Trigonal GaLuO3 from first principles

GaLuO3 was modelled from GaAlO3 (R-3; itself made from Al2O3 by substitution) by replacing Al by Lu.

How was it computed?
The geometry is from PBEsol (our DFT code, 420 eV cutoff) under symmetry constraints. Single-point runs followed with the hybrid HSEsol (VASP). Values from the machine-learned potential SevenNet-0 follow a separate relaxation.

Computing times, on virtual CPUs of a shared Intel Xeon (Granite Rapids) server
Method | k-points | One run
PBEsol (our DFT code) | 6×6×6 | 62 s on 1 CPU
r2SCAN+D4 (our DFT code) | 6×6×6 | 51 s on 1 CPU
HSEsol (VASP) | 3×3×3 | not given
SevenNet-0 | n/a | under 1 s on 1 CPU
One run is the wall time to compute the 10-atom cell from scratch, at fixed geometry with those k-points, plus any analysis of its bands, orbitals and charges, which differs between methods.

Where are the atoms?
data_GaLuO3
_symmetry_space_group_name_H-M 'R-3'
_symmetry_Int_Tables_number 148
_cell_length_a 5.292
_cell_length_b 5.292
_cell_length_c 14.207
_cell_angle_alpha 90
_cell_angle_beta 90
_cell_angle_gamma 120
loop_
_atom_site_label
_atom_site_fract_x
_atom_site_fract_y
_atom_site_fract_z
O1 0.0292 0.3123 0.2546
Lu1 0 0 0.1366
Ga1 0 0 0.3499

Lu has 6 O at 2.14 to 2.30 Å; Ga has 6 O at 1.97 to 2.08 Å.

What does the calculation predict?
Band gap (eV): PBEsol gives 3.71, HSEsol gives 5.52
Formation energy (eV/atom): PBEsol gives −2.693, SevenNet-0 gives −2.730
Volume per atom (Å³): PBEsol gives 11.48, SevenNet-0 gives 11.81
Bulk modulus (GPa): PBEsol gives 184, SevenNet-0 gives 177
Harmonic-mean electron mass (m_e): PBEsol gives 0.323
Shear modulus (GPa): PBEsol gives 67, SevenNet-0 gives 63

In PBEsol the gap is indirect; the valence edge is mainly O p; the conduction edge is mainly Lu s, O s and Ga s.

What is known of its stability?
At 0 K, PBEsol finds no imaginary vibration at the zone centre.